Monoclinic Ce3Co2Zn2 from first principles

This crystal was built from La3Co2Zn2 (C2/m) by replacing La by Ce.

We optimised the atoms and lattice with plane-wave PBEsol in VASP, keeping the symmetry. We then ran r2SCAN (VASP) and MVS (VASP) on the result. For comparison we relaxed it with the machine-learned potential PET-OMat-S.

Computing times, on virtual CPUs of a shared AMD EPYC server
Method | k-points | One run
PBEsol (VASP) | 10×10×5 | 2.6 min on 16 CPUs
r2SCAN (VASP) | 10×10×5 | 8.2 min on 16 CPUs
MVS (VASP) | 10×10×5 | 32 min on 16 CPUs
PET-OMat-S | n/a | under 1 s on 1 CPU
One run is the wall time to compute the 7-atom cell from scratch, at fixed geometry with those k-points, plus any analysis of its bands, orbitals and charges, which differs between methods.

The properties listed below are for a state with no moment on Co. PBEsol: Without U the 4f levels lie too near the Fermi level. MVS is the meta-GGA “made very simple”, a forerunner of SCAN. The density of states is a broadened average over interpolated bands, and can be 20% or more from the value at the Fermi level itself.

Property | Method and value
Formation energy (eV/atom) | PBEsol gives −0.175, PET-OMat-S gives −0.232
Volume per atom (Å³) | PBEsol gives 19.37, PET-OMat-S gives 20.82
Bulk modulus (GPa) | PET-OMat-S gives 56
Density of states at E_F (states/eV per atom) | PBEsol gives 1.76, r2SCAN gives 1.51, MVS gives 1.50

It has no band gap in PBEsol, and the states at the Fermi level are mainly Ce f. PBEsol in the program GPAW has no result, as it didn't converge within the allowed steps.

At 0 K, PET-OMat-S finds it unstable, with imaginary vibration in a supercell of 56 atoms (down to 27i cm⁻¹).

Monoclinic, C2/m (No. 12), with a = 11.117 Å, b = 3.408 Å, c = 7.445 Å, β = 106.0°
Co 4i (0.3255, 0, 0.099)
Zn 4i (0.5301, 0, 0.348)
Ce 2a (0, 0, 0), 4i (0.2019, 0, 0.678)